LiAg3Cl4 (C2/m)

The starting structure is that of AgCl (Fm-3m), with 1/4 of the Ag replaced by Li in one ordered arrangement.

PBE: plane-wave DFT (GPAW), gave the structure
PET-OMat-S+D3(BJ): machine-learned potential, relaxed for itself

Computing times, on virtual CPUs of a shared server
Method | k-points | One run
PBE (GPAW) | 7×7×4 | 4.5 min on 2 CPUs
PET-OMat-S+D3(BJ) | n/a | under 1 s on 1 CPU
One run is the wall time to compute the 8-atom cell from scratch, at fixed geometry with those k-points, plus any analysis of its bands, orbitals and charges, which differs between methods.

The crystal is monoclinic (C2/m). Its primitive cell in extended XYZ format, in Å:
8
Lattice="6.4798 -1.9359 -0.0058 6.4798 1.9359 -0.0058 -1.1841 0 6.6946" pbc="T T T"
Li 0 0 0
Cl 1.186 0 2.404
Cl 6.93 0 5.897
Cl 10.589 0 4.279
Cl 4.846 0 0.786
Ag 5.888 0 3.341
Ag 9.501 0 1.657
Ag 2.274 0 5.026

Li has 6 Cl at 2.65 to 2.68 Å; Ag has 6 Cl at 2.76 to 2.84 Å.

Property | PBE | PET-OMat-S+D3(BJ)
Band gap (eV) | 1.47 | n/a
Formation energy (eV/atom) | −0.785 | −0.955
Volume per atom (Å³) | 20.99 | 19.80
Bulk modulus (GPa) | 38 | 44
Harmonic-mean electron mass (m_e) | 0.313 | n/a
Shear modulus (GPa) | 7 | 10
Highest TO phonon at Γ (cm⁻¹) | 205 | 234

In PBE the gap is direct; the valence edge is mainly Ag d and Cl p; the conduction edge is mainly Ag s and Cl s.

At 0 K, PBE finds no imaginary vibration at the zone centre.